Computed properties of SrLaRu2Sn2 (P4mm)

This crystal was modelled from CaLaRu2Sn2 (P4mm) by replacing Ca by Sr.

Method
We optimised the atoms and lattice with plane-wave r2SCAN in our DFT code, keeping the symmetry. For comparison we relaxed it with PBEsol (our DFT code).

Computing times, on virtual CPUs of a shared AMD EPYC server
Method | k-points | One run
r2SCAN (our DFT code) | 8×8×5 | 57 s on 1 CPU
PBEsol (our DFT code) | 8×8×5 | 33 s on 1 CPU
mBEEF (VASP) | 8×8×5 | not given
r2SCAN+SOC (our DFT code) | 8×8×5 | 87 s on 2 CPUs
HSE06 (our DFT code) | 7×7×4 | 69 s on 4 CPUs
One run is the wall time to compute the 6-atom cell from scratch, at fixed geometry with those k-points, plus any analysis of its bands, orbitals and charges, which differs between methods.

The plasma energy is the unscreened one, from the bands' slopes on the Fermi surface, which was sampled on a fine grid of its own, and not on the k-mesh. It is not the plasmon's energy, which is shifted by transitions between bands. Among metals that have been measured, Drude fits to optical data mostly come within 10% of such values for simple and noble metals. They are up to about 40% lower for transition metals and their compounds, and lower still for strongly correlated ones. The mean over directions is a root mean square. The resistivity is only the part that phonons cause in a perfect, ordered crystal, by the Boltzmann equation with harmonic phonons and no thermal expansion. In tests, half of 74 compounds measured 1.1 to 2 times r2SCAN's value, or 1.2 to 2.1 times PBEsol's, in part from their defects. A quarter measured more, carbides often several times as much, and a few about a third less than was computed. With a mean free path under about 3 nm a real metal's resistivity begins to saturate. That is left out, and may be why PBEsol puts titanium's and vanadium's about 25% high. Vanadium's is 60% high in r2SCAN, which makes its coupling too strong. The mean over directions is the inverse of the mean conductivity, and is near a polycrystal's value.

Properties
Formation energy (eV/atom): r2SCAN gives −0.498, PBEsol gives −0.432
Volume per atom (Å³): r2SCAN gives 25.80, PBEsol gives 24.91
Resistivity from phonons at 300 K (mean over directions), in μΩ cm: PBEsol gives 103.6
Drude plasma energy (mean over directions), in eV: r2SCAN gives 2.15, PBEsol gives 2.25

It has no band gap in r2SCAN. It has none in HSE06 either.

Stability
At 0 K, r2SCAN finds no imaginary vibration in a supercell of 108 atoms.

Structure
The crystal is tetragonal (P4mm). Its primitive cell in fractional coordinates:
a, b, c = 4.626, 4.626, 7.233 Å; α, β, γ = 90°, 90°, 90°
Sr 0 0 0.0104
Ru 0.5 0 0.6944
Ru 0 0.5 0.6944
Sn 0 0 0.5077
Sn 0.5 0.5 0.8884
La 0.5 0.5 0.4138